SrLuAgSe3 (Cmcm)

SrLuAgSe3 was modelled from SrLaAgSe3 (Cmcm) by replacing La by Lu.

How was it computed?
Structure relaxed by r2SCAN in our DFT code. Also run on that structure: the hybrid HSE06 (our DFT code). Relaxed separately: PBEsol (our DFT code) and the machine-learned potential SevenNet-0.

Computing times, on virtual CPUs of a shared AMD EPYC server
Method | k-points | One run
r2SCAN (our DFT code) | 7×7×3 | 2.8 min on 1 CPU
PBEsol (our DFT code) | 7×7×3 | 92 s on 1 CPU
r2SCAN+D3(BJ)-ATM (our DFT code) | 7×7×3 | 79 s on 1 CPU
B1WC (VASP) | 4×4×2 | not given
HSE06 (our DFT code) | 4×4×2 | 2.2 min on 2 CPUs
SevenNet-0 | n/a | under 1 s on 1 CPU
One run is the wall time to compute the 12-atom cell from scratch, at fixed geometry with those k-points, plus any analysis of its bands, orbitals and charges, which differs between methods.

What does the calculation predict?
Property | r2SCAN | HSE06 | PBEsol | SevenNet-0
Band gap (eV) | 1.80 | 2.25 | 1.26 | n/a
Formation energy (eV/atom) | −1.691 | n/a | −1.476 | −1.491
Volume per atom (Å³) | 25.10 | n/a | 24.02 | 25.41
Mean static permittivity | 17.8 | n/a | 18.6 | n/a
Bulk modulus (GPa) | n/a | n/a | 52 | 45
Harmonic-mean electron mass (m_e) | 0.606 | n/a | 0.627 | n/a
Harmonic-mean hole mass (m_e) | 0.45 | n/a | 0.34 | n/a
Mean electronic permittivity | 6.61 | n/a | 7.90 | n/a
Shear modulus (GPa) | n/a | n/a | 21 | 11

In r2SCAN the gap is indirect; the valence edge is mainly Se p.

What is known of its stability?
At 0 K, r2SCAN finds no imaginary vibration at the zone centre.

Where are the atoms?
The crystal is orthorhombic (Cmcm). Its primitive cell in extended XYZ format, in Å:
12
Lattice="2.0704 -6.8806 0 2.0704 6.8806 0 0 0 10.5704" pbc="T T T"
Se 2.07 -5.675 2.643
Se 2.07 5.675 7.928
Se 2.07 -1.908 0.537
Se 2.07 1.908 10.033
Se 2.07 1.908 5.822
Se 2.07 -1.908 4.748
Sr 2.07 3.506 2.643
Sr 2.07 -3.506 7.928
Ag 2.07 -0.402 2.643
Ag 2.07 0.402 7.928
Lu 0 0 0
Lu 0 0 5.285

Sr has 6 Se at 3.09 to 3.30 Å.